Computed properties of InGaV2O8 (P-1)

This crystal was modelled from InVO4 (P2/c) by making a 2 + 2 superlattice of In and Ga (001) planes.

We optimised the atoms and lattice with plane-wave r2SCAN in VASP, keeping the symmetry. For comparison we relaxed it with the hybrid HSE06 (VASP) and PBEsol (VASP).

Computing times, on virtual CPUs of a shared Intel Xeon server
Method | k-points | One run
r2SCAN (VASP) | 4×4×2 | 3.8 min on 6 CPUs
PBEsol (VASP) | 4×4×2 | 2.9 min on 4 CPUs
mBJ (VASP) | 4×4×2 | 36 min on 4 CPUs
HSE06 (VASP) | 3×3×2 | 46 min on 16 CPUs
r2SCAN0 (VASP) | 3×2×1 | 4.5 min on 12 CPUs
One run is the wall time to compute the 24-atom cell from scratch, at fixed geometry with those k-points, plus any analysis of its bands, orbitals and charges, which differs between methods. Semilocal runs correct the energies, forces and stresses of HSE06 (VASP) for a coarse k-mesh, and a single run's time leaves them out.

The HSE06 k-mesh misses a band edge, which was reached by a step of 0.12 eV along the r2SCAN bands. The HSE06 k-mesh is coarse, which can put its gap about 0.1 eV off.

data_InGaV2O8
_symmetry_space_group_name_H-M 'P-1'
_symmetry_Int_Tables_number 2
_cell_length_a 4.611
_cell_length_b 5.605
_cell_length_c 9.749
_cell_angle_alpha 91.43
_cell_angle_beta 91.68
_cell_angle_gamma 94.27
loop_
_atom_site_label
_atom_site_fract_x
_atom_site_fract_y
_atom_site_fract_z
O1 0.2593 0.8773 0.0545
O2 0.762 0.1365 0.4577
O3 0.2461 0.1405 0.7897
O4 0.2373 0.1025 0.3168
O5 0.2472 0.595 0.2742
O6 0.6822 0.3837 0.2267
O7 0.2875 0.387 0.5381
O8 0.2839 0.3983 0.024
V1 0.5204 0.3135 0.3844
V2 0.4661 0.6702 0.1285
Ga1 0.0042 0.8046 0.3694
In1 0.9972 0.1855 0.1366

Property | r2SCAN | HSE06 | PBEsol
Band gap (eV) | 2.22 | 3.74 | 1.85
Formation energy (eV/atom) | −2.287 | −2.116 | −2.123
Volume per atom (Å³) | 10.46 | 10.87 | 10.40
Harmonic-mean electron mass (m_e) | 2.658 | n/a | n/a

In r2SCAN the valence edge is mainly O p; the conduction edge is mainly V d.

At 0 K, the machine-learned potential PET-MAD-S 1.6 finds no imaginary vibration in a supercell of 48 atoms.